Tetragonal Y2Ti2GeSi from first principles

The starting structure is a calculated one from the Open Quantum Materials Database.

How was it computed?
Structure relaxed by r2SCAN in our DFT code. Relaxed separately: PBEsol (our DFT code).

Computing times, on virtual CPUs of a shared AMD EPYC server
Method | k-points | One run
r2SCAN (our DFT code) | 9×9×5 | 54 s on 1 CPU
PBEsol (our DFT code) | 9×9×5 | 35 s on 1 CPU
SCAN (GPAW) | 9×9×5 | not given
HSE06 (our DFT code) | 7×7×4 | 94 s on 2 CPUs
One run is the wall time to compute the 6-atom cell from scratch, at fixed geometry with those k-points, plus any analysis of its bands, orbitals and charges, which differs between methods.

The plasma energy is the unscreened one, from the bands' slopes on the Fermi surface, which was sampled on a fine grid of its own, and not on the k-mesh. It is not the plasmon's energy, which is shifted by transitions between bands. Among metals that have been measured, Drude fits to optical data mostly come within 10% of such values for simple and noble metals. They are up to about 40% lower for transition metals and their compounds, and lower still for strongly correlated ones. The mean over directions is a root mean square. The resistivity is only the part that phonons cause in a perfect, ordered crystal, by the Boltzmann equation with harmonic phonons and no thermal expansion. In tests, half of 74 compounds measured 1.1 to 2 times r2SCAN's value, or 1.2 to 2.1 times PBEsol's, in part from their defects. A quarter measured more, carbides often several times as much, and a few about a third less than was computed. The mean over directions is the inverse of the mean conductivity, and is near a polycrystal's value.

Where are the atoms?
The crystal is tetragonal (P4mm). Its primitive cell in fractional coordinates:
a, b, c = 4.051, 4.051, 7.603 Å; α, β, γ = 90°, 90°, 90°
Si 0.5 0.5 0.8958
Ti 0.5 0 0.6627
Ti 0 0.5 0.6627
Ge 0 0 0.4175
Y 0 0 0.9994
Y 0.5 0.5 0.3136

What does the calculation predict?
Property | r2SCAN | PBEsol
Formation energy (eV/atom) | −0.764 | −0.740
Volume per atom (Å³) | 20.79 | 20.15
Resistivity from phonons at 300 K (mean over directions), in μΩ cm | 67.4 | 66.5
Drude plasma energy (mean over directions), in eV | 2.43 | 2.44

It has no band gap in r2SCAN, and the states at the Fermi level are mainly Ti d and Y d. It has none in HSE06 either.

What is known of its stability?
At 0 K, r2SCAN finds no imaginary vibration in a supercell of 108 atoms.